Relaxed structures: ZnTe

Shear strain was applied to ZnTe between [110] and [001]. The strain is the decrease of the right angle between them, in hundredths of a radian. Only the atoms relaxed in the strained cells.

ZnTe (F-43m), relaxed in HSE06 (our DFT code):
{"group": "F-43m", "cell": {"a": 6.145}, "sites": [["Te", "4c", 0.25, 0.25, 0.25], ["Zn", "4a", 0, 0, 0]]}

ZnTe (F-43m), relaxed in PBEsol+D3(BJ) (VASP):
{"group": "F-43m", "cell": {"a": 5.996}, "sites": [["Te", "4c", 0.25, 0.25, 0.25], ["Zn", "4a", 0, 0, 0]]}

ZnTe (F-43m), relaxed in MS-B86bl (VASP):
{"group": "F-43m", "cell": {"a": 6.145}, "sites": [["Te", "4c", 0.25, 0.25, 0.25], ["Zn", "4a", 0, 0, 0]]}

ZnTe (F-43m), relaxed in HISS (our DFT code):
{"group": "F-43m", "cell": {"a": 6.108}, "sites": [["Te", "4d", 0.25, 0.25, 0.75], ["Zn", "4a", 0, 0, 0]]}

ZnTe (F-43m), +1.2% shear strain between [110] and [001], relaxed in HSE06 (our DFT code):
{"group": "Cm", "cell": {"a": 7.484, "b": 4.346, "c": 4.346, "beta": 124.81}, "sites": [["Te", "2a", 0.25, 0.5, 0.2513], ["Zn", "2a", 0, 0, 0.9987]]}

ZnTe (F-43m), +1.2% shear strain between [110] and [001], relaxed in PBEsol (Quantum ESPRESSO):
{"group": "Cm", "cell": {"a": 7.389, "b": 4.291, "c": 4.291, "beta": 124.81}, "sites": [["Te", "2a", 0.25, 0, 0.7485], ["Zn", "2a", 0.5, 0.5, 0.0015]]}

ZnTe (F-43m), +1.2% shear strain between [110] and [001], relaxed in r2SCAN (our DFT code):
{"group": "Cm", "cell": {"a": 7.446, "b": 4.323, "c": 4.323, "beta": 124.81}, "sites": [["Te", "2a", 0.25, 0.5, 0.2514], ["Zn", "2a", 0, 0, 0.9986]]}

ZnTe (F-43m), +1.2% shear strain between [110] and [001], relaxed in PBEsol+D3(BJ) (VASP):
{"group": "Cm", "cell": {"a": 7.301, "b": 4.239, "c": 4.239, "beta": 124.81}, "sites": [["Te", "2a", 0.25, 0.5, 0.2516], ["Zn", "2a", 0, 0, 0.9984]]}

ZnTe (F-43m), +1.2% shear strain between [110] and [001], relaxed in MS-B86bl (VASP):
{"group": "Cm", "cell": {"a": 7.483, "b": 4.345, "c": 4.345, "beta": 124.81}, "sites": [["Te", "2a", 0.2498, 0.5, 0.2508], ["Zn", "2a", 0.0002, 0, 0.9992]]}

ZnTe (F-43m), +1.2% shear strain between [110] and [001], relaxed in HISS (our DFT code):
{"group": "Cm", "cell": {"a": 7.438, "b": 4.319, "c": 4.319, "beta": 124.81}, "sites": [["Te", "2a", 0.25, 0.5, 0.2513], ["Zn", "2a", 0, 0, 0.9987]]}

ZnTe (F-43m), +2.4% shear strain between [110] and [001], relaxed in HSE06 (our DFT code):
{"group": "Cm", "cell": {"a": 7.442, "b": 4.346, "c": 4.346, "beta": 124.35}, "sites": [["Te", "2a", 0.2499, 0.5, 0.2526], ["Zn", "2a", 0.0001, 0, 0.9974]]}

ZnTe (F-43m), +2.4% shear strain between [110] and [001], relaxed in PBEsol (Quantum ESPRESSO):
{"group": "Cm", "cell": {"a": 7.347, "b": 4.291, "c": 4.291, "beta": 124.35}, "sites": [["Te", "2a", 0.2501, 0, 0.7471], ["Zn", "2a", 0.4999, 0.5, 0.0029]]}

ZnTe (F-43m), +2.4% shear strain between [110] and [001], relaxed in r2SCAN (our DFT code):
{"group": "Cm", "cell": {"a": 7.403, "b": 4.323, "c": 4.323, "beta": 124.35}, "sites": [["Te", "2a", 0.2499, 0.5, 0.2527], ["Zn", "2a", 0.0001, 0, 0.9973]]}

ZnTe (F-43m), +2.4% shear strain between [110] and [001], relaxed in PBEsol+D3(BJ) (VASP):
{"group": "Cm", "cell": {"a": 7.26, "b": 4.239, "c": 4.24, "beta": 124.35}, "sites": [["Te", "2a", 0.2499, 0.5, 0.2531], ["Zn", "2a", 0.0001, 0, 0.9969]]}

ZnTe (F-43m), +2.4% shear strain between [110] and [001], relaxed in MS-B86bl (VASP):
{"group": "Cm", "cell": {"a": 7.441, "b": 4.345, "c": 4.345, "beta": 124.35}, "sites": [["Te", "2a", 0.2491, 0.5, 0.2519], ["Zn", "2a", 0.0009, 0, 0.9981]]}

ZnTe (F-43m), +2.4% shear strain between [110] and [001], relaxed in HISS (our DFT code):
{"group": "Cm", "cell": {"a": 7.396, "b": 4.319, "c": 4.319, "beta": 124.35}, "sites": [["Te", "2a", 0.2499, 0.5, 0.2527], ["Zn", "2a", 0.0001, 0, 0.9973]]}

ZnTe (F-43m), +3.6% shear strain between [110] and [001], relaxed in HSE06 (our DFT code):
{"group": "Cm", "cell": {"a": 7.399, "b": 4.346, "c": 4.346, "beta": 123.88}, "sites": [["Te", "2a", 0.2499, 0.5, 0.2539], ["Zn", "2a", 0.0001, 0, 0.9961]]}

ZnTe (F-43m), +3.6% shear strain between [110] and [001], relaxed in PBEsol (Quantum ESPRESSO):
{"group": "Cm", "cell": {"a": 7.305, "b": 4.291, "c": 4.291, "beta": 123.88}, "sites": [["Te", "2a", 0.2501, 0, 0.7457], ["Zn", "2a", 0.4999, 0.5, 0.0043]]}

ZnTe (F-43m), +3.6% shear strain between [110] and [001], relaxed in r2SCAN (our DFT code):
{"group": "Cm", "cell": {"a": 7.361, "b": 4.323, "c": 4.324, "beta": 123.88}, "sites": [["Te", "2a", 0.2499, 0.5, 0.254], ["Zn", "2a", 0.0001, 0, 0.996]]}

ZnTe (F-43m), +3.6% shear strain between [110] and [001], relaxed in PBEsol+D3(BJ) (VASP):
{"group": "Cm", "cell": {"a": 7.218, "b": 4.239, "c": 4.24, "beta": 123.88}, "sites": [["Te", "2a", 0.2499, 0.5, 0.2546], ["Zn", "2a", 0.0001, 0, 0.9954]]}

ZnTe (F-43m), +3.6% shear strain between [110] and [001], relaxed in MS-B86bl (VASP):
{"group": "Cm", "cell": {"a": 7.398, "b": 4.345, "c": 4.346, "beta": 123.88}, "sites": [["Te", "2a", 0.2489, 0.5, 0.2533], ["Zn", "2a", 0.0011, 0, 0.9967]]}

ZnTe (F-43m), +3.6% shear strain between [110] and [001], relaxed in HISS (our DFT code):
{"group": "Cm", "cell": {"a": 7.353, "b": 4.319, "c": 4.319, "beta": 123.88}, "sites": [["Te", "2a", 0.2499, 0.5, 0.2539], ["Zn", "2a", 0.0001, 0, 0.9961]]}
